Relaxed structures: Si6GeC5

One point defect at a time was put into Si6GeC5: Si-on-C antisite (site 2 of 2); Si vacancy (site 1 of 3). The perfect cell has 36 atoms. Its lattice was held, and the atoms relaxed.

A neutral Si-on-C antisite (site 2 of 2) in Si6GeC5 (P31m), 36-atom cell, relaxed in r2SCAN (VASP):
36
Lattice="0 -5.5561 -5.2761 -4.8117 -2.778 5.2761 -4.8117 2.778 -5.2761" pbc="T T T"
Si -4.829 -0.916 -8.228
Si -3.235 -3.707 -7.864
Si -6.259 -3.577 -7.765
Ge -4.803 -0.931 -5.951
C -6.359 -3.69 -5.866
C -3.19 -3.711 -5.916
Si -7.761 -4.779 -5.229
Si -1.814 -4.78 -5.216
Si -4.784 -4.367 -5.179
Si -6.637 -1.985 -5.181
Si -2.967 -1.991 -5.203
Si -4.807 1.184 -5.181
C -7.954 -4.668 -3.301
C -1.649 -4.636 -3.308
C -4.86 -4.471 -3.29
C -6.503 -1.914 -3.28
C -3.143 -1.889 -3.293
C -4.802 1.032 -3.28
Si -5.079 -6.328 -2.905
Si -4.844 -0.907 -2.929
Si -6.427 -3.679 -2.588
Si -3.212 -3.725 -2.626
Si -1.587 -0.912 -2.626
Si -8.051 -1.125 -2.489
Ge -4.797 -6.491 -0.675
C -3.191 -3.776 -0.732
Ge -4.804 -0.931 -0.676
C -1.534 -0.905 -0.732
C -6.401 -3.716 -0.64
C -8.003 -0.982 -0.589
Si -2.905 -2.027 -0.198
Si -4.787 -4.373 0.06
Si -6.63 -2.008 0.097
C -4.829 -4.588 1.969
C -6.578 -1.889 1.986
Si -3.204 -1.854 1.983

A neutral Si-on-C antisite (site 2 of 2) in Si6GeC5 (P31m), 36-atom cell, relaxed in PBE (GPAW):
36
Lattice="0 -5.5967 -5.3148 -4.8468 -2.7983 5.3148 -4.8468 2.7983 -5.3148" pbc="T T T"
Si -4.864 -0.923 -8.307
Si -3.262 -3.732 -7.919
Si -6.306 -3.6 -7.819
C -3.212 -3.738 -5.961
Ge -4.836 -0.939 -5.999
C -6.403 -3.718 -5.909
Si -7.806 -4.821 -5.267
Si -1.836 -4.822 -5.252
Si -4.816 -4.389 -5.213
Si -6.693 -2.004 -5.214
Si -2.979 -2.011 -5.237
Si -4.842 1.202 -5.214
C -8.011 -4.702 -3.326
C -1.664 -4.67 -3.332
C -4.898 -4.497 -3.312
C -6.553 -1.925 -3.301
C -3.167 -1.903 -3.314
C -4.841 1.041 -3.301
Si -4.881 -0.913 -2.961
Si -5.124 -6.369 -2.945
Si -3.236 -3.752 -2.645
Si -6.477 -3.704 -2.604
Si -1.6 -0.919 -2.645
Si -8.114 -1.134 -2.504
Ge -4.83 -6.539 -0.684
C -3.213 -3.808 -0.74
Ge -4.833 -0.941 -0.676
C -1.54 -0.911 -0.74
C -6.447 -3.745 -0.647
C -8.06 -0.991 -0.594
Si -2.91 -2.051 -0.195
Si -4.82 -4.394 0.063
Si -6.685 -2.03 0.102
C -4.866 -4.619 1.983
C -6.632 -1.905 2.003
Si -3.231 -1.866 2

A neutral Si vacancy (site 1 of 3) in Si6GeC5 (P31m), 36-atom cell, relaxed in r2SCAN (VASP):
{"group": "R3m", "cell": {"a": 9.623, "c": 15.828}, "sites": [["C", "9b", 0.0917, 0.5459, 0.6481], ["C", "9b", 0.1003, 0.5501, 0.9821], ["C", "9b", 0.1033, 0.5516, 0.3177], ["C", "18c", 0.0069, 0.3394, 0.4825], ["Ge", "3a", 0, 0, 0.1496], ["Ge", "3a", 0, 0, 0.484], ["Ge", "3a", 0, 0, 0.9361], ["Si", "3a", 0, 0, 0.2925], ["Si", "3a", 0, 0, 0.6272], ["Si", "9b", 0.0793, 0.5396, 0.1028], ["Si", "9b", 0.081, 0.5405, 0.7677], ["Si", "9b", 0.0912, 0.5456, 0.4378], ["Si", "18c", 0.0002, 0.3324, 0.2721]]}

A neutral Si vacancy (site 1 of 3) in Si6GeC5 (P31m), 36-atom cell, relaxed in PBE (GPAW):
{"group": "R3m", "cell": {"a": 9.694, "c": 15.944}, "sites": [["C", "9b", 0.0915, 0.5457, 0.6476], ["C", "9b", 0.1002, 0.5501, 0.982], ["C", "9b", 0.1033, 0.5517, 0.318], ["C", "18c", 0.0066, 0.3392, 0.4827], ["Ge", "3a", 0, 0, 0.1497], ["Ge", "3a", 0, 0, 0.4839], ["Ge", "3a", 0, 0, 0.935], ["Si", "3a", 0, 0, 0.2934], ["Si", "3a", 0, 0, 0.6278], ["Si", "9b", 0.0782, 0.5391, 0.1026], ["Si", "9b", 0.0798, 0.5399, 0.7673], ["Si", "9b", 0.0908, 0.5454, 0.4383], ["Si", "18c", 0.0006, 0.3326, 0.2721]]}
